Computed properties of Rb2TlCO3F (P21/m)

This crystal was derived from Tl3CO3F (P21/m) by replacing 66.7% of the Tl by Rb in an ordered pattern.

HSE06: hybrid DFT (our DFT code), gave the structure
r2SCAN: meta-GGA DFT (our DFT code), relaxed for itself
SevenNet-0: machine-learned potential, relaxed for itself

Computing times, on virtual CPUs of a shared Intel Xeon server
Method | k-points | One run
HSE06 (our DFT code) | 2×3×2 | 2 min on 1 CPU
r2SCAN (our DFT code) | 4×5×4 | 2.5 min on 1 CPU
r2SCAN (our DFT code, second run) | 4×5×4 | 1.8 min on 1 CPU
DD-RSH-CAM (VASP) | 2×3×2 | not given
SevenNet-0 | n/a | under 1 s on 1 CPU
One run is the wall time to compute the 16-atom cell from scratch, at fixed geometry with those k-points, plus any analysis of its bands, orbitals and charges, which differs between methods. One run of DD-RSH-CAM (VASP) leaves out the run for its permittivity. Semilocal runs correct the energies, forces and stresses of HSE06 (our DFT code) for a coarse k-mesh, and a single run's time leaves them out.

Spin-orbit coupling is left out of the properties listed below, though the crystal holds Tl. The formation energy's elemental references include diamond-cubic C. The HSE06 k-mesh is coarse, which can put its gap about 0.05 eV off.

The crystal is monoclinic (P21/m). Its primitive cell in POSCAR format:
Rb2TlCO3F
1.0
7.5177 0 -0.1947
0 6.2287 0
-3.9222 0 6.8847
C O F Rb Tl
2 6 2 4 2
Direct
0.6754 0.75 0.2968
0.3246 0.25 0.7032
0.4965 0.75 0.1374
0.5035 0.25 0.8626
0.6928 0.75 0.4654
0.3072 0.25 0.5346
0.8416 0.75 0.2839
0.1584 0.25 0.7161
0 0.5 0
0 0 0
0.1102 0.75 0.7686
0.8898 0.25 0.2314
0.258 0.75 0.3354
0.742 0.25 0.6646
0.6845 0.75 0.9157
0.3155 0.25 0.0843

At 0 K, HSE06 finds it unstable, with imaginary vibration at the zone centre (down to 56i cm⁻¹).

Property | Method and value
Band gap (eV) | HSE06 gives 4.96, r2SCAN gives 4.11
Formation energy (eV/atom) | HSE06 gives −1.777, r2SCAN gives −1.897, SevenNet-0 gives −1.783
Volume per atom (Å³) | HSE06 gives 19.85, r2SCAN gives 18.77, SevenNet-0 gives 20.27
Harmonic-mean electron mass (m_e) | r2SCAN gives 0.879

In HSE06 the gap is indirect. The hybrid DD-RSH-CAM in the program VASP disagrees on the band gap, giving 6.97 eV. Local-orbital LDA in the program SIESTA disagrees on the volume per atom, giving 16.79 Å³.